Cs4MgNi3F12 (R-3m)

The starting structure is that of Cs4CdNi3F12 (R-3m), with Cd replaced by Mg.

VASP relaxed the atoms and the lattice in PBE+U, with PBE PAW potentials (F, Mg, Ni_pv, Cs_sv), a 520 eV cutoff, Gaussian smearing of 0.05 eV, U = 6.2 eV on Ni d and 4×4×4 k-points along the computed cell's own vectors. r2SCAN was run once at that geometry, with no U, from the same starting spins. The spins are collinear and spin–orbit coupling is left out, so no moment has an orbital part. An atom's moment is the part within a sphere round it, so the atoms' moments needn't add up to the cell's. In a test, such moments on V to Ni lay typically 0.2 to 0.4 μB from measured ordered moments. In a test, a search of spin orders like the one below ended with antiparallel spins for three in four known antiferromagnets, and with parallel ones for seven in eight ferromagnets.

Computing times, on virtual CPUs of a shared Intel Xeon server
Method | k-points | Work | Runs | Total CPU time
PBE+U (VASP) | 4×4×4 | 1 cell of 20 atoms, relaxed | 4 | 2.1 h
r2SCAN (VASP) | 4×4×4 | 1 cell of 20 atoms, fixed geometry | 1 | 85 min
A total includes any relaxation, mostly from another method's geometry, and further runs for band edges, spin states, other properties or references, whose cells and meshes can differ.

The PBE+U formation energy is against the pure elements, each relaxed by the same method but with no U on Ni. It includes the fitted corrections of Wang et al. (2021) that the Materials Project uses: −0.462 eV for each F and −2.541 eV for each Ni. In a test on known compounds, such values lay typically 0.05 eV per atom from measured enthalpies, and over 0.18 in one case of ten. It doesn't show whether the crystal is stable against other compounds.

The crystal is trigonal, R-3m (No. 166, hexagonal axes), with a = 6.160 Å, c = 29.810 Å. These and the sites are of the conventional cell, and the computed one has 20 atoms.

Element | Site | Position | Spin moment in PBE+U (μB) | Spin moment in r2SCAN (μB)
F | 18h | 0.0490, 0.5245, 0.1215 | 0.05 | 0.08
F | 18h | 0.1644, 0.3288, 0.0387 | 0.02 | 0.03
Mg | 3a | 0, 0, 0 | 0.00 | 0.01
Ni | 6c | 0, 0, 0.4070 | 1.84 | 1.76
Ni | 3b | 0, 0, 1/2 | 1.82 | 1.74
Cs | 6c | 0, 0, 0.2861 | 0.00 | 0.00
Cs | 6c | 0, 0, 0.1291 | 0.00 | 0.00

Net spin moment of the 20-atom cell: PBE+U gives 6.00 μB, r2SCAN gives 6.00 μB
Formation energy: PBE+U gives −2.842 eV/atom
Volume: PBE+U gives 16.33 Å³ per atom

In PBE+U the state given has parallel spins, and a gap at the computed k-points. Its spins started with sizes of 3 μB on Ni. The crystal was first relaxed from a start with parallel spins, and two other patterns of signs were then tried at that geometry. The first state is the one given. The nearest other had antiparallel spins that don't cancel, with a net moment of 2.00 μB for this cell, and lay within 1 meV per atom of Ni of it, above or below. So small a difference leaves the true order open. The relaxation kept the symmetry of the atoms and their starting spins. Any distortions of under 0.02 Å were then averaged out.